NbMoN (Pmn21)

This crystal was built from TiMoN (Pmn21; itself made from Ti2N by substitution) by replacing Ti by Nb.

Method
We optimised the atoms and lattice with plane-wave r2SCAN, keeping the symmetry. For comparison we relaxed it with the hybrid HSE06.

Computing times, on virtual CPUs of a shared Intel Xeon server
Method | k-points | One run
r2SCAN | 12×7×7 | 2.4 min on 1 CPU
r2SCAN+SOC | 12×7×7 | 2.2 min on 2 CPUs
HSE06 | 10×6×6 | 4.7 min on 2 CPUs
HISS | 10×6×6 | 4.4 min on 2 CPUs
One run is the wall time to compute the 6-atom cell from scratch, at fixed geometry with those k-points, plus any analysis of its bands, orbitals and charges, which differs between methods.

The plasma energy is the unscreened one, from the bands' slopes on the Fermi surface, which was sampled on a fine grid of its own, and not on the k-mesh. It is not the plasmon's energy, which is shifted by transitions between bands. Among metals that have been measured, Drude fits to optical data mostly come within 10% of such values for simple and noble metals. They are up to about 40% lower for transition metals and their compounds, and lower still for strongly correlated ones. The mean over directions is a root mean square. The resistivity is only the part that phonons cause in a perfect, ordered crystal, by the Boltzmann equation with harmonic phonons and no thermal expansion. In tests, half of 74 compounds measured 1.1 to 2 times r2SCAN's value, or 1.2 to 2.1 times PBEsol's, in part from their defects. A quarter measured more, carbides often several times as much, and a few about a third less than was computed. With a mean free path under about 3 nm a real metal's resistivity begins to saturate. That is left out, and may be why PBEsol puts titanium's and vanadium's about 25% high. Vanadium's is 60% high in r2SCAN, which makes its coupling too strong. The mean over directions is the inverse of the mean conductivity, and is near a polycrystal's value. HSE06 tends to make a metal's bands too wide and its moments too large, so a GGA is often nearer to measurement.

Structure
The crystal is orthorhombic (Pmn21). Its primitive cell in JSON:
{"lattice_angstrom": [[2.9807, 0.0, 0.0], [0.0, 5.269, 0.0], [0.0, 0.0, 4.876]], "species": ["N", "N", "Nb", "Nb", "Mo", "Mo"], "fractional": [[0.5, 0.2442, 0.5039], [0.0, 0.7558, 0.0039], [0.5, 0.5851, 0.7379], [0.0, 0.4149, 0.2379], [0.0, 0.0767, 0.7582], [0.5, 0.9233, 0.2582]]}

Properties
Method | Formation energy (eV/atom) | Volume per atom (Å³) | Resistivity from phonons at 300 K (mean over directions), in μΩ cm | Drude plasma energy (mean over directions), in eV
r2SCAN | −0.656 | 12.76 | 48.0 | 4.86
HSE06 | −0.615 | 12.52 | n/a | n/a

It has no band gap in r2SCAN, and the states at the Fermi level are mainly Mo d and Nb d. It has none in HSE06 or HISS either. PBEsol in a DFT program disagrees on the resistivity from phonons at 300 K (mean over directions), giving 34.5 μΩ cm.

Stability
At 0 K, r2SCAN finds no imaginary vibration in a supercell of 144 atoms.